Relaxed structures: CdIn2Te4

In CdIn2Te4, a fraction x of the In atoms was replaced by Ga. Every composition used one cell of 7 atoms with 2 of these sites, and the atoms and the lattice relaxed.

CdIn2Te4 (I-4), relaxed in LDA (Quantum ESPRESSO):
{"group": "I-4", "cell": {"a": 6.136, "c": 12.26}, "sites": [["Cd", "2a", 0, 0, 0], ["In", "2b", 0, 0, 0.5], ["In", "2d", 0, 0.5, 0.75], ["Te", "8g", 0.2166, 0.2815, 0.3596]]}

CdInGaTe4 (I-4), relaxed in LDA (Quantum ESPRESSO):
{"group": "I-4", "cell": {"a": 6.035, "c": 12.009}, "sites": [["Cd", "2a", 0, 0, 0], ["Ga", "2b", 0, 0, 0.5], ["In", "2d", 0, 0.5, 0.75], ["Te", "8g", 0.2024, 0.271, 0.3643]]}
